Relaxed structures: Mg3Sc12Zr

In Mg3Sc12Zr, one Sc atom in 24 (site 2 of 5) was replaced by Cd, La or Hf. All runs used one cell of 32 atoms, in which the atoms and the lattice relaxed.

Mg3Sc12Zr (P4/mmm), relaxed in r2SCAN:
{"group": "P4/mmm", "cell": {"a": 4.63, "c": 18.136}, "sites": [["Mg", "1c", 0.5, 0.5, 0], ["Mg", "2h", 0.5, 0.5, 0.2495], ["Sc", "1a", 0, 0, 0], ["Sc", "1b", 0, 0, 0.5], ["Sc", "2g", 0, 0, 0.2485], ["Sc", "4i", 0, 0.5, 0.125], ["Sc", "4i", 0, 0.5, 0.3785], ["Zr", "1d", 0.5, 0.5, 0.5]]}

Mg3Sc12Zr (P4/mmm), relaxed in PBEsol:
{"group": "P4/mmm", "cell": {"a": 4.543, "c": 18.003}, "sites": [["Mg", "1c", 0.5, 0.5, 0], ["Mg", "2h", 0.5, 0.5, 0.2501], ["Sc", "1a", 0, 0, 0], ["Sc", "1b", 0, 0, 0.5], ["Sc", "2g", 0, 0, 0.2492], ["Sc", "4i", 0, 0.5, 0.1255], ["Sc", "4i", 0, 0.5, 0.3791], ["Zr", "1d", 0.5, 0.5, 0.5]]}

Cd substituting for Sc (site 2 of 5) in Mg3Sc12Zr (P4/mmm), 1 in 24, relaxed in r2SCAN:
{"group": "I4/mmm", "cell": {"a": 6.514, "c": 36.317}, "sites": [["Cd", "2a", 0, 0, 0], ["Mg", "4d", 0, 0.5, 0.25], ["Mg", "8g", 0, 0.5, 0.1246], ["Sc", "2b", 0, 0, 0.5], ["Sc", "4e", 0, 0, 0.1262], ["Sc", "4e", 0, 0, 0.2498], ["Sc", "4e", 0, 0, 0.3753], ["Sc", "16m", 0.2473, 0.2473, 0.06], ["Sc", "16m", 0.2488, 0.2488, 0.3128], ["Zr", "4c", 0, 0.5, 0]]}

Cd substituting for Sc (site 2 of 5) in Mg3Sc12Zr (P4/mmm), 1 in 24, relaxed in PBEsol:
{"group": "I4/mmm", "cell": {"a": 6.406, "c": 35.977}, "sites": [["Cd", "2a", 0, 0, 0], ["Mg", "4d", 0, 0.5, 0.25], ["Mg", "8g", 0, 0.5, 0.1243], ["Sc", "2b", 0, 0, 0.5], ["Sc", "4e", 0, 0, 0.1257], ["Sc", "4e", 0, 0, 0.25], ["Sc", "4e", 0, 0, 0.3755], ["Sc", "16m", 0.2477, 0.2477, 0.0598], ["Sc", "16m", 0.2492, 0.2492, 0.313], ["Zr", "4c", 0, 0.5, 0]]}

La substituting for Sc (site 2 of 5) in Mg3Sc12Zr (P4/mmm), 1 in 24, relaxed in r2SCAN:
{"group": "I4/mmm", "cell": {"a": 6.504, "c": 37.118}, "sites": [["La", "2a", 0, 0, 0], ["Mg", "4d", 0, 0.5, 0.25], ["Mg", "8g", 0, 0.5, 0.1268], ["Sc", "2b", 0, 0, 0.5], ["Sc", "4e", 0, 0, 0.1267], ["Sc", "4e", 0, 0, 0.2501], ["Sc", "4e", 0, 0, 0.3726], ["Sc", "16m", 0.2475, 0.2475, 0.437], ["Sc", "16m", 0.2496, 0.2496, 0.1883], ["Zr", "4c", 0, 0.5, 0]]}

La substituting for Sc (site 2 of 5) in Mg3Sc12Zr (P4/mmm), 1 in 24, relaxed in PBEsol:
{"group": "I4/mmm", "cell": {"a": 6.415, "c": 36.488}, "sites": [["La", "2a", 0, 0, 0], ["Mg", "4d", 0, 0.5, 0.25], ["Mg", "8g", 0, 0.5, 0.1262], ["Sc", "2b", 0, 0, 0.5], ["Sc", "4e", 0, 0, 0.1265], ["Sc", "4e", 0, 0, 0.2499], ["Sc", "4e", 0, 0, 0.3733], ["Sc", "16m", 0.2481, 0.2481, 0.4376], ["Sc", "16m", 0.25, 0.25, 0.3121], ["Zr", "4c", 0, 0.5, 0]]}

Hf substituting for Sc (site 2 of 5) in Mg3Sc12Zr (P4/mmm), 1 in 24, relaxed in r2SCAN:
{"group": "I4/mmm", "cell": {"a": 6.506, "c": 36.607}, "sites": [["Hf", "2a", 0, 0, 0], ["Mg", "4d", 0, 0.5, 0.25], ["Mg", "8g", 0, 0.5, 0.1253], ["Sc", "2b", 0, 0, 0.5], ["Sc", "4e", 0, 0, 0.1259], ["Sc", "4e", 0, 0, 0.2498], ["Sc", "4e", 0, 0, 0.3742], ["Sc", "16m", 0.2483, 0.2483, 0.0605], ["Sc", "16m", 0.2498, 0.2498, 0.3124], ["Zr", "4c", 0, 0.5, 0]]}

Hf substituting for Sc (site 2 of 5) in Mg3Sc12Zr (P4/mmm), 1 in 24, relaxed in PBEsol:
{"group": "I4/mmm", "cell": {"a": 6.402, "c": 36.151}, "sites": [["Hf", "2a", 0, 0, 0], ["Mg", "4d", 0, 0.5, 0.25], ["Mg", "8g", 0, 0.5, 0.125], ["Sc", "2b", 0, 0, 0.5], ["Sc", "4e", 0, 0, 0.1256], ["Sc", "4e", 0, 0, 0.2499], ["Sc", "4e", 0, 0, 0.3745], ["Sc", "16m", 0.2482, 0.2482, 0.0602], ["Sc", "16m", 0.2499, 0.2499, 0.3127], ["Zr", "4c", 0, 0.5, 0]]}
